Relaxed structures from a DFT study of Ba on Si's site in SiO2 (P3221)

They can include metastable forms and reference structures, such as a clean host or a free molecule. Learned potentials proposed many of the starting structures, and made any amorphous part.

A periodic cell (BaO48Si23, charge -2), relaxed in r2SCAN:
72
Lattice="-4.9196 -8.521 0 -9.8392 0 0 0 0 -10.8317" pbc="T T T"
Si -6.271 -1.656 -10.559
O -11.928 -6.197 -10.398
O -7.031 -5.974 -10.161
O -4.664 -1.505 -10.231
O -9.515 -2.017 -10.149
O -9.402 -7.031 -9.928
O -2.229 -2.294 -9.719
O -4.558 -6.607 -9.531
O -7.165 -2.569 -9.509
Si -10.924 -7.062 -9.424
O -6.498 -0.055 -9.327
Si -3.677 -1.987 -9.078
Si -8.688 -2.831 -8.975
Si -6.042 -6.307 -8.911
O -9.298 -4.376 -8.89
O -4.175 -3.348 -8.385
O -6.525 -7.675 -8.198
O -10.925 -6.208 -8.002
O -3.569 -0.831 -7.952
O -6.034 -5.056 -7.893
Si -10.014 -4.923 -7.515
O -8.95 -2.305 -7.53
Ba -8.16 -0.047 -7.35
Si -5.126 -3.895 -7.196
Si -2.385 -0.1 -7.141
O -10.937 -3.882 -6.666
O -6.045 -2.727 -6.585
O -8.856 -5.43 -6.501
O -1.425 -1.227 -6.539
O -4.578 -6.926 -6.267
O -4.157 -4.399 -6.003
O -7.923 -7.797 -5.924
Si -10.879 -2.561 -5.712
O -6.541 -0.297 -5.553
Si -8.42 -6.407 -5.304
Si -3.886 -5.871 -5.347
Si -6.032 -1.741 -5.258
O -12.124 -6.001 -5
O -9.495 -2.241 -4.944
O -4.505 -1.755 -4.713
O -7.198 -5.742 -4.478
O -2.133 -2.795 -4.502
O -9.648 -6.699 -4.312
O -6.97 -2.497 -4.122
O -4.555 -5.93 -3.872
Si -11.152 -6.432 -3.788
Si -8.502 -2.284 -3.679
Si -3.44 -2.316 -3.669
Si -6.061 -6.122 -3.381
O -6.246 -7.675 -2.968
O -11.696 -7.659 -2.909
O -8.944 -3.548 -2.792
O -8.698 -0.93 -2.795
O -11.01 -5.202 -2.722
O -4.127 -3.438 -2.733
O -3.024 -1.116 -2.669
O -6.167 -5.118 -2.124
Si -7.157 -8.477 -1.917
Si -12.718 -8.417 -1.929
Si -10.028 -4.271 -1.86
Si -5.112 -4 -1.563
O -8.158 -7.384 -1.3
O -13.68 -7.338 -1.171
O -10.993 -3.195 -1.134
O -6.008 -2.909 -0.86
O -9.14 -5.053 -0.771
O -6.951 -0.673 -0.834
O -1.365 -0.601 -0.717
O -4.108 -4.771 -0.526
Si -8.403 -6.317 -0.117
Si -3.647 -6.219 -0.007
Si -10.952 -2.034 -0.014

A periodic cell (BaO48Si23, charge +1, atomic moments summing to 0.8 μB), relaxed in r2SCAN:
72
Lattice="-4.9196 -8.521 0 -9.8392 0 0 0 0 -10.8317" pbc="T T T"
Si -13.548 -6.457 -10.731
Si -8.66 -6.429 -10.739
O -4.551 -1.991 -10.36
O -9.422 -1.949 -10.293
O -12.196 -6.096 -9.951
O -7.324 -6.12 -9.892
O -6.976 -2.994 -9.942
O -9.781 -7.062 -9.705
O -4.796 -6.942 -9.629
O -2.069 -2.404 -9.628
Si -8.191 -2.177 -9.276
Si -3.588 -2.303 -9.106
Si -6.163 -6.527 -8.886
Si -10.993 -6.293 -8.93
O -7.638 -0.729 -8.882
O -10.371 -4.87 -8.513
O -4.057 -3.661 -8.374
O -6.551 -7.893 -8.087
O -3.64 -1.13 -7.985
O -8.773 -2.91 -7.923
O -5.918 -5.38 -7.774
O -11.538 -6.966 -7.446
Si -9.76 -4.037 -7.298
Si -5.069 -4.122 -7.209
Si -2.753 -0.095 -7.158
O -12.81 -6.278 -7.09
Ba -8.962 -0.187 -6.951
O -6.013 -2.931 -6.684
O -10.986 -3.278 -6.552
O -8.646 -7.521 -6.518
O -8.995 -4.939 -6.2
O -1.794 -0.813 -6.037
O -4.226 -4.551 -5.871
O -6.757 -0.605 -5.717
Si -3.426 -5.88 -5.486
Si -8.582 -6.307 -5.448
Si -11.083 -2.194 -5.366
Si -6.11 -2.036 -5.329
O -7.057 -6.177 -4.928
O -4.546 -6.891 -4.775
O -9.571 -1.93 -4.815
O -11.962 -5.838 -4.609
O -4.653 -1.913 -4.637
O -7.129 -2.731 -4.262
O -9.54 -6.684 -4.208
O -2.15 -2.634 -4.16
Si -5.951 -6.691 -3.876
Si -8.567 -2.422 -3.598
Si -10.99 -6.553 -3.522
Si -3.595 -2.358 -3.506
O -6.486 -8.02 -3.11
O -11.573 -7.96 -3.002
O -9.113 -3.765 -2.895
O -3.895 -3.796 -2.866
O -5.734 -5.6 -2.731
O -8.504 -1.218 -2.528
O -3.478 -1.175 -2.417
O -10.943 -5.564 -2.259
Si -4.966 -4.476 -1.89
Si -2.48 -0.033 -1.853
Si -7.522 -0.142 -1.823
Si -10.026 -4.372 -1.695
O -5.964 -3.31 -1.423
O -8.306 -7.407 -1.148
O -10.991 -3.216 -1.131
O -13.335 -7.572 -1.041
O -6.546 -0.874 -0.78
O -1.512 -0.648 -0.71
O -4.259 -5.111 -0.593
O -9.141 -5.003 -0.498
Si -5.994 -2.266 -0.194
Si -10.924 -2.047 -0.026

A periodic cell (BaO108Si53, charge -2), relaxed in r2SCAN:
162
Lattice="7.3794 -4.2605 -10.8317 0 8.521 -10.8317 7.3794 4.2605 10.8317" pbc="T T T"
O 5.826 5.016 -19.094
O 5.833 3.403 -17.076
Si 6.263 2.013 -16.337
O 7.732 2.314 -15.722
O 7.701 6.221 -14.942
Si 8.738 1.931 -14.506
Si 11.074 6.366 -14.499
Si 6.224 6.327 -14.339
O 8.128 0.621 -13.779
O 5.731 4.901 -13.762
O 10.561 5.015 -13.795
O 8.748 3.138 -13.415
O 11.265 7.435 -13.282
O 6.202 7.418 -13.143
Si 9.634 4.284 -12.71
Si 7.185 -0.001 -12.637
Si 4.792 4.24 -12.625
O 6.223 1.119 -11.982
O 3.821 5.338 -11.967
O 8.652 5.367 -12.006
O 8.122 -0.618 -11.48
O 5.735 3.633 -11.462
O 10.563 3.645 -11.542
O 3.178 7.779 -11.475
O 13.214 7.846 -11.524
O 8.156 7.908 -11.45
Si 6.2 2.232 -10.813
Si 3.716 6.439 -10.778
Si 8.643 6.492 -10.846
O 7.67 2.397 -10.19
O 10.128 6.697 -10.247
O 5.168 6.679 -10.131
O 10.148 1.781 -9.704
O 7.657 6.012 -9.661
O 12.613 6.025 -9.71
O 7.756 -2.364 -9.569
O 5.178 1.798 -9.649
O 2.725 5.824 -9.64
Si 1.188 5.527 -9.246
Si 11.158 6.289 -9.076
Si 3.726 2.045 -8.994
Si 8.708 1.999 -9.018
Si 6.209 6.242 -8.978
Si 6.309 -2.09 -8.9
O 3.302 9.007 -8.851
O 8.192 9.129 -8.426
O 5.738 4.867 -8.284
O 10.679 4.939 -8.35
O 8.254 0.669 -8.234
O 8.751 3.213 -7.954
O 11.246 7.5 -8.009
O 3.793 3.19 -7.855
O 6.326 7.393 -7.858
O 6.252 -0.918 -7.794
O 0.771 5.823 -7.697
Ba 1.456 8.282 -7.477
Si 9.696 4.299 -7.243
Si 4.68 4.357 -7.159
Si 7.254 8.545 -7.236
Si 12.239 8.497 -7.221
Si 7.206 0.189 -7.085
O 8.345 -2.326 -6.718
O 6.226 1.431 -6.692
O 11.149 1.111 -6.641
O 8.768 5.452 -6.609
O 3.761 5.562 -6.644
O 6.349 9.707 -6.602
O 13.56 5.028 -6.509
O 11.323 9.536 -6.406
O 1.004 3.609 -6.319
O 3.321 -0.696 -6.111
O 10.568 3.619 -6.074
O 8.2 7.938 -6.063
O 5.513 3.767 -5.896
O 7.933 -0.113 -5.659
O 3.098 8.007 -5.683
Si 11.079 2.213 -5.467
Si 1.335 2.293 -5.486
Si 3.787 -2.031 -5.353
Si 6.135 2.373 -5.38
Si 8.712 6.548 -5.423
Si 3.714 6.616 -5.371
Si 8.55 -1.619 -5.348
O 5.267 6.678 -4.852
O 12.502 2.448 -4.763
O 2.764 2.48 -4.752
O 10.183 6.753 -4.788
O 5.196 -1.716 -4.656
O 10.058 -1.513 -4.736
O 7.581 2.616 -4.699
O 10.043 1.721 -4.328
O 7.731 6.019 -4.257
O 12.64 6.003 -4.262
O 5.139 10.363 -4.342
O 5.189 1.707 -4.241
O 2.84 5.837 -4.191
O 10.081 10.325 -4.237
Si 6.229 6.195 -3.679
Si 3.742 1.978 -3.574
Si 8.624 1.997 -3.625
Si 13.581 2.038 -3.648
Si 11.186 6.231 -3.625
Si 8.608 10.564 -3.621
O 13.188 0.616 -2.987
O 5.724 4.81 -3.032
O 10.663 4.846 -2.991
O 8.07 9.155 -3.048
O 3.187 0.609 -2.917
O 8.112 0.628 -2.94
O 13.61 3.134 -2.458
O 6.252 7.305 -2.5
O 11.263 7.348 -2.461
O 3.852 3.091 -2.405
O 8.816 3.074 -2.433
O 8.666 11.65 -2.423
Si 7.191 8.45 -1.888
Si 7.197 0.037 -1.752
Si 12.259 0 -1.817
Si 9.743 4.23 -1.808
Si 4.796 4.269 -1.826
Si 2.26 -0.025 -1.748
O 3.881 5.436 -1.195
O 8.815 5.37 -1.183
O 6.23 9.555 -1.207
O 6.308 1.215 -1.127
O 11.388 1.154 -1.109
O 1.377 1.129 -1.048
O 8.201 7.825 -0.805
O 5.795 3.73 -0.682
O 10.696 3.63 -0.643
Si 6.25 10.686 -0.063
Si 1.375 2.33 0.049
Si 11.248 2.279 0.038
Si 6.301 2.37 0.011
Si 8.632 6.479 -0.008
Si 3.77 6.56 -0.036
O 7.807 2.537 0.583
O 2.852 2.678 0.571
O 5.201 6.867 0.638
O 7.735 10.775 0.576
O 12.668 2.573 0.735
O 10.084 6.733 0.664
O 7.564 5.826 1.015
O 10.225 1.743 1.175
O 5.343 1.946 1.205
Si 3.792 1.938 1.73
O 8.009 8.283 1.74
Si 8.745 1.985 1.775
Si 6.183 6.226 1.779
O 5.535 4.834 2.295
O 10.616 4.914 2.485
O 3.793 2.994 2.992
O 8.8 3.074 2.965
O 6.321 7.196 3.052
Si 7.352 8.501 3.395
Si 4.686 4.211 3.521
Si 9.716 4.22 3.626
O 8.763 5.287 4.342
O 5.708 3.7 4.68
Si 6.184 2.323 5.361
O 7.624 2.583 6.056
O 7.65 6.198 6.509

A periodic cell (BaO108Si53, atomic moments summing to 1.7 μB), relaxed in r2SCAN:
162
Lattice="7.3794 -4.2605 -10.8317 0 8.521 -10.8317 7.3794 4.2605 10.8317" pbc="T T T"
O 5.756 5.043 -19.063
Ba 8.453 4.273 -18.031
O 5.763 3.476 -17.037
O 7.671 2.397 -15.694
O 7.726 6.107 -15.244
Si 8.718 1.983 -14.512
Si 6.3 6.263 -14.484
Si 11.143 6.394 -14.372
O 5.862 4.822 -13.904
O 8.22 0.619 -13.799
O 10.561 4.989 -13.834
O 8.738 3.154 -13.394
O 6.376 7.327 -13.276
O 11.363 7.353 -13.086
Si 4.914 4.24 -12.724
Si 9.657 4.284 -12.697
Si 7.293 -0.008 -12.626
O 3.985 5.418 -12.147
O 6.341 1.124 -11.98
O 8.687 5.386 -12.019
O 8.228 -0.634 -11.46
O 10.595 3.634 -11.548
O 5.811 3.654 -11.517
O 8.194 7.916 -11.467
O 3.205 7.791 -11.401
O 13.264 7.947 -11.363
Si 11.143 2.281 -10.856
Si 3.792 6.387 -10.863
Si 8.687 6.507 -10.853
Si 6.254 2.264 -10.834
Si 8.723 -1.994 -10.74
O 10.178 6.694 -10.27
O 7.704 2.466 -10.175
O 5.201 6.65 -10.136
O 2.774 5.632 -9.85
O 5.208 1.823 -9.688
O 10.162 1.796 -9.665
O 7.715 6.039 -9.656
O 7.67 -2.396 -9.558
O 12.644 6.032 -9.645
Si 1.35 5.731 -9.113
Si 11.161 6.275 -9.069
Si 8.716 2.029 -9
Si 3.774 2.053 -8.984
Si 6.259 6.234 -8.989
Si 6.227 -2.069 -8.9
O 3.265 8.92 -8.482
O 8.2 9.133 -8.364
O 8.218 0.679 -8.269
O 5.834 4.833 -8.308
O 10.668 4.931 -8.344
O 11.196 7.485 -7.993
O 8.77 3.187 -7.883
O 6.326 7.381 -7.856
O 3.849 3.199 -7.842
O 6.314 -0.985 -7.706
O 1.44 6.306 -7.611
Si 4.779 4.349 -7.178
Si 9.724 4.287 -7.204
Si 7.249 8.526 -7.201
Si 12.131 8.521 -7.214
Si 7.198 0.232 -7.096
O 8.878 -2.021 -6.809
O 6.199 1.43 -6.673
O 13.691 5.235 -6.706
O 3.911 5.603 -6.685
O 11.223 1.073 -6.585
O 6.335 9.682 -6.556
O 8.785 5.408 -6.533
O 11.208 9.561 -6.425
O 3.261 -0.677 -6.075
O 0.846 3.589 -6.134
O 10.671 3.611 -6.086
O 8.18 7.907 -6.029
O 5.559 3.783 -5.876
O 3.259 8.121 -5.923
O 7.973 -0.061 -5.68
Si 13.609 6.331 -5.523
Si 3.809 6.673 -5.471
Si 1.334 2.227 -5.417
Si 11.148 2.213 -5.435
Si 6.154 2.382 -5.356
Si 8.701 6.531 -5.376
Si 3.758 -2.016 -5.346
Si 8.712 -1.465 -5.308
O 5.275 6.772 -4.778
O 10.175 6.766 -4.76
O 5.224 -1.747 -4.74
O 2.78 2.447 -4.747
O 12.581 2.441 -4.731
O 7.617 2.608 -4.716
O 10.104 -1.355 -4.516
O 12.598 5.873 -4.364
O 10.089 1.773 -4.298
O 2.796 6.062 -4.332
O 5.155 10.39 -4.3
O 5.215 1.717 -4.212
O 7.719 6.033 -4.196
O 10.14 10.322 -4.165
Si 3.758 1.961 -3.556
Si 8.653 2.031 -3.617
Si 13.627 1.989 -3.589
Si 11.191 6.202 -3.64
Si 6.231 6.254 -3.599
Si 8.664 10.523 -3.55
O 8.158 0.645 -2.956
O 10.647 4.846 -2.971
O 5.707 4.869 -2.958
O 8.16 9.113 -2.95
O 3.216 0.6 -2.872
O 13.178 0.597 -2.913
O 11.376 7.323 -2.498
O 3.828 3.103 -2.417
O 8.772 3.111 -2.422
O 13.717 3.121 -2.435
O 6.27 7.365 -2.415
O 8.701 11.623 -2.364
Si 7.245 0.002 -1.795
Si 4.778 4.247 -1.791
Si 9.703 4.259 -1.796
Si 7.221 8.499 -1.786
Si 2.288 -0.044 -1.708
Si 12.298 0.012 -1.693
O 6.266 1.111 -1.162
O 3.838 5.391 -1.154
O 8.786 5.424 -1.179
O 11.39 1.187 -1.073
O 6.328 9.68 -1.141
O 1.367 1.088 -1.017
O 5.723 3.622 -0.639
O 10.628 3.658 -0.614
O 8.153 7.881 -0.622
Si 6.237 2.236 0.008
Si 8.661 6.494 0.026
Si 11.192 2.314 0.06
Si 6.311 10.764 0.053
O 7.729 2.448 0.599
O 5.219 6.8 0.63
O 2.798 2.449 0.748
O 10.097 6.751 0.707
O 12.598 2.665 0.778
O 7.763 10.897 0.765
O 7.625 5.909 1.121
O 5.278 1.738 1.193
O 10.187 1.744 1.187
Si 8.709 1.979 1.792
Si 6.167 6.14 1.769
Si 3.815 1.845 1.889
O 8.008 8.581 2.108
O 5.569 4.742 2.293
O 10.678 4.918 2.504
O 8.777 3.129 2.924
O 3.92 2.925 3.092
O 6.221 7.094 3.083
Si 7.213 8.292 3.516
Si 4.778 4.182 3.591
Si 9.715 4.242 3.61
O 8.761 5.344 4.283
O 5.822 3.704 4.734
Si 6.236 2.3 5.414
O 7.675 2.505 6.114
O 7.698 6.046 6.584

A periodic cell (BaO108Si53, charge +2, atomic moments summing to 1.7 μB), relaxed in r2SCAN:
162
Lattice="7.3794 -4.2605 -10.8317 0 8.521 -10.8317 7.3794 4.2605 10.8317" pbc="T T T"
Ba 8.177 4.042 -17.886
O 5.609 3.641 -16.801
Si 6.128 2.215 -16.195
O 7.606 2.504 -15.563
O 7.744 5.982 -15.64
Si 6.375 6.173 -14.7
Si 8.608 1.958 -14.377
Si 11.137 6.327 -14.353
O 6.021 4.721 -14.063
O 8.057 0.591 -13.755
O 10.505 4.947 -13.821
O 6.557 7.226 -13.497
O 8.739 3.102 -13.265
O 11.215 7.378 -13.137
Si 5.012 4.254 -12.867
Si 7.145 -0.036 -12.568
Si 9.679 4.248 -12.617
O 4.214 5.574 -12.409
O 6.225 1.124 -11.939
O 8.725 5.335 -11.919
O 5.803 3.678 -11.587
O 3.254 7.85 -11.588
O 10.692 3.609 -11.538
O 8.171 7.864 -11.499
O 13.151 7.944 -11.466
O 8.07 -0.661 -11.399
Si 3.942 6.48 -11.118
Si 8.552 -2.056 -10.758
Si 6.24 2.316 -10.841
Si 8.685 6.502 -10.803
O 7.721 2.544 -10.248
O 2.89 5.585 -10.202
O 5.25 6.763 -10.235
O 10.159 6.753 -10.201
O 7.486 -2.584 -9.644
O 10.161 1.835 -9.635
O 5.248 1.913 -9.632
O 7.695 6.058 -9.607
O 12.627 6.091 -9.648
Si 1.581 6.134 -9.451
Si 3.763 2.08 -9.025
Si 8.685 2.067 -9.044
Si 6.213 6.285 -9.019
Si 11.144 6.257 -9.03
Si 6.102 -2.177 -8.914
O 2.326 7.501 -8.894
O 8.114 0.691 -8.415
O 5.667 4.902 -8.396
O 10.632 4.878 -8.38
O 1.096 5.262 -8.195
O 8.196 9.104 -8.182
O 13.072 9.209 -8.161
O 3.754 3.2 -7.852
O 8.714 3.168 -7.863
O 6.215 7.404 -7.854
O 11.178 7.371 -7.853
O 6.358 -1.098 -7.738
Si 7.176 0.196 -7.209
Si 4.711 4.335 -7.228
Si 9.644 4.315 -7.224
O 9.21 -2.086 -7.099
Si 7.14 8.507 -7.12
Si 12.002 8.525 -7.129
O 6.178 1.325 -6.657
O 13.769 5.589 -6.679
O 3.797 5.547 -6.634
O 8.699 5.479 -6.629
O 6.179 9.674 -6.553
O 11.14 1.226 -6.478
O 11.033 9.629 -6.514
O 3.218 -0.607 -6.113
O 0.718 3.665 -6.142
O 10.545 3.739 -6.01
O 5.573 3.763 -5.986
O 8.11 -0.205 -5.921
O 7.955 7.864 -5.882
O 3.07 7.902 -5.647
Si 8.861 -1.554 -5.51
Si 1.235 2.286 -5.467
Si 3.691 -1.968 -5.401
Si 6.117 2.357 -5.405
Si 8.6 6.481 -5.365
Si 11.051 2.365 -5.336
Si 3.768 6.433 -5.296
O 5.207 -1.83 -4.853
O 2.685 2.556 -4.821
O 7.572 2.581 -4.753
O 10.08 6.742 -4.761
O 10.185 -1.507 -4.657
O 12.519 2.595 -4.714
O 5.203 6.555 -4.62
O 5.126 1.768 -4.273
O 12.521 5.837 -4.305
O 10.037 1.877 -4.184
O 7.683 5.849 -4.191
O 2.662 5.92 -4.237
O 5.185 10.303 -4.195
O 10.097 10.379 -4.197
Si 3.655 2.008 -3.652
Si 13.54 2.021 -3.605
Si 8.565 2.111 -3.569
Si 11.096 6.216 -3.624
Si 8.608 10.543 -3.603
Si 6.259 6.094 -3.475
O 3.093 0.626 -3.04
O 13.032 0.608 -3.01
O 8.11 9.143 -2.971
O 8.067 0.741 -2.899
O 10.6 4.864 -2.925
O 5.765 4.739 -2.754
O 11.347 7.41 -2.57
O 3.71 3.107 -2.474
O 13.613 3.065 -2.371
O 8.615 3.222 -2.402
O 6.337 7.285 -2.388
O 8.624 11.646 -2.42
Si 7.204 -0.075 -1.819
Si 2.237 -0.011 -1.829
Si 12.169 0.041 -1.766
Si 9.612 4.313 -1.775
Si 7.189 8.515 -1.803
Si 4.688 4.129 -1.708
O 8.74 5.546 -1.224
O 6.184 9.635 -1.204
O 6.099 0.858 -1.073
O 1.34 1.1 -1.082
O 11.285 1.216 -1.119
O 3.775 5.321 -1.121
O 10.491 3.67 -0.581
O 8.139 8.013 -0.579
O 5.427 3.349 -0.502
Si 6.195 10.765 -0.054
Si 3.779 6.488 -0.008
Si 8.717 6.607 -0.016
Si 5.967 1.958 0.119
Si 11.024 2.289 0.052
O 7.711 10.895 0.525
O 5.264 6.65 0.588
O 10.184 6.837 0.6
O 7.402 2.255 0.784
O 2.553 2.43 0.851
O 12.396 2.589 0.863
O 9.963 1.679 1.095
O 7.763 6.045 1.154
O 4.925 1.47 1.299
Si 6.33 6.434 1.771
Si 8.565 1.934 1.855
Si 3.658 2.212 1.977
O 10.62 4.948 2.43
O 4.05 3.603 2.626
O 6.45 7.832 2.562
O 5.943 5.305 2.828
O 8.72 3.168 2.886
O 2.996 1.349 3.32
Si 7.358 8.72 3.514
Si 9.659 4.292 3.558
Si 4.846 4.51 3.677
O 8.714 5.417 4.222
O 5.595 3.652 4.811
Si 6.151 2.28 5.437
O 7.63 2.506 6.038
O 7.6 6.087 6.532

A periodic cell (BaO108Si53, charge +1, atomic moments summing to 0.8 μB), relaxed in r2SCAN:
162
Lattice="7.3794 -4.2605 -10.8317 0 8.521 -10.8317 7.3794 4.2605 10.8317" pbc="T T T"
Ba 8.282 4.109 -17.905
O 5.641 3.658 -16.806
Si 6.173 2.225 -16.231
O 7.768 6.029 -15.646
O 7.624 2.494 -15.546
Si 6.402 6.169 -14.707
Si 8.64 1.944 -14.383
Si 11.148 6.336 -14.342
O 6.088 4.704 -14.081
O 8.078 0.579 -13.762
O 10.514 4.949 -13.824
O 6.57 7.215 -13.496
O 8.771 3.078 -13.254
O 11.27 7.361 -13.106
Si 5.057 4.254 -12.898
Si 7.181 -0.053 -12.572
Si 9.703 4.234 -12.617
O 4.269 5.575 -12.456
O 6.255 1.098 -11.934
O 8.751 5.316 -11.907
O 3.311 7.842 -11.663
O 5.833 3.66 -11.617
O 10.724 3.599 -11.541
O 8.196 7.845 -11.51
O 13.221 7.931 -11.456
O 8.121 -0.668 -11.412
Si 3.929 6.449 -11.143
Si 6.26 2.306 -10.857
Si 8.691 6.491 -10.8
Si 8.591 -2.059 -10.74
O 7.734 2.546 -10.254
O 2.857 5.569 -10.292
O 5.25 6.744 -10.269
O 10.149 6.747 -10.169
O 12.627 6.085 -9.668
O 7.497 -2.547 -9.642
O 10.165 1.834 -9.633
O 5.265 1.912 -9.649
O 7.684 6.048 -9.622
Si 1.702 6.295 -9.421
Si 3.778 2.073 -9.043
Si 8.689 2.064 -9.047
Si 11.165 6.247 -9.025
Si 6.195 6.282 -9.044
Si 6.114 -2.166 -8.912
O 2.259 7.693 -8.903
O 8.104 0.693 -8.421
O 5.661 4.902 -8.402
O 10.657 4.863 -8.372
O 8.213 9.094 -8.201
O 13.057 9.216 -8.195
O 1.244 5.369 -8.15
O 3.762 3.184 -7.866
O 8.719 3.164 -7.866
O 6.218 7.407 -7.883
O 11.208 7.35 -7.837
O 6.367 -1.105 -7.715
Si 7.173 0.203 -7.205
Si 4.7 4.335 -7.237
Si 9.658 4.305 -7.225
O 9.299 -1.952 -7.079
Si 7.146 8.499 -7.146
Si 12.031 8.52 -7.135
O 6.163 1.331 -6.674
O 13.832 5.62 -6.723
O 3.784 5.52 -6.63
O 8.712 5.467 -6.635
O 6.2 9.679 -6.578
O 11.124 1.193 -6.487
O 11.049 9.614 -6.515
O 0.732 3.664 -6.205
O 3.249 -0.621 -6.127
O 10.548 3.716 -6.01
O 5.577 3.765 -6.003
O 8.103 -0.156 -5.904
O 7.961 7.853 -5.907
O 3.098 7.899 -5.718
Si 8.883 -1.493 -5.494
Si 1.246 2.303 -5.508
Si 3.702 -1.984 -5.403
Si 6.106 2.362 -5.42
Si 8.602 6.474 -5.377
Si 11.047 2.336 -5.344
Si 3.749 6.45 -5.32
O 5.211 -1.848 -4.84
O 2.685 2.592 -4.843
O 7.56 2.578 -4.764
O 10.077 6.733 -4.766
O 12.506 2.564 -4.703
O 5.201 6.551 -4.654
O 10.176 -1.444 -4.592
O 12.528 5.817 -4.389
O 5.112 1.773 -4.29
O 10.023 1.846 -4.203
O 7.678 5.844 -4.208
O 2.692 5.893 -4.222
O 5.175 10.312 -4.227
O 10.089 10.377 -4.212
Si 3.641 2.025 -3.673
Si 11.13 6.208 -3.663
Si 13.56 2.01 -3.615
Si 8.557 2.103 -3.586
Si 8.604 10.547 -3.607
Si 6.246 6.099 -3.506
O 3.06 0.646 -3.081
O 13.079 0.59 -3.012
O 8.114 9.146 -2.973
O 8.055 0.746 -2.898
O 10.643 4.865 -2.938
O 5.765 4.743 -2.774
O 11.409 7.405 -2.624
O 3.71 3.108 -2.482
O 13.644 3.05 -2.378
O 8.637 3.227 -2.437
O 6.328 7.293 -2.423
O 8.618 11.662 -2.436
Si 7.215 -0.09 -1.816
Si 2.252 -0.012 -1.841
Si 12.238 0.022 -1.75
Si 9.644 4.302 -1.802
Si 7.188 8.508 -1.811
Si 4.7 4.124 -1.72
O 8.771 5.524 -1.238
O 6.18 9.624 -1.212
O 6.114 0.829 -1.06
O 1.378 1.097 -1.062
O 11.357 1.205 -1.108
O 3.797 5.306 -1.1
O 10.511 3.648 -0.607
O 8.126 7.968 -0.605
O 5.46 3.332 -0.535
Si 11.061 2.285 0.047
Si 3.798 6.481 0.005
Si 8.73 6.588 -0.034
Si 6.254 10.74 -0.039
Si 5.993 1.95 0.112
O 7.746 10.822 0.531
O 5.273 6.643 0.621
O 10.2 6.806 0.578
O 7.438 2.254 0.761
O 2.577 2.449 0.888
O 12.414 2.63 0.87
O 9.994 1.666 1.081
O 7.775 5.994 1.129
O 4.96 1.47 1.298
Si 8.594 1.923 1.838
Si 6.386 6.501 1.772
Si 3.722 2.259 1.981
O 10.652 4.934 2.416
O 6.6 7.958 2.414
O 4.207 3.697 2.485
O 8.753 3.155 2.872
O 5.996 5.487 2.946
O 3.128 1.507 3.407
Si 7.472 8.805 3.443
Si 9.691 4.282 3.545
Si 4.895 4.56 3.649
O 8.751 5.406 4.211
O 5.608 3.654 4.772
Si 6.152 2.282 5.412
O 7.625 2.504 6.03
O 7.606 6.102 6.49
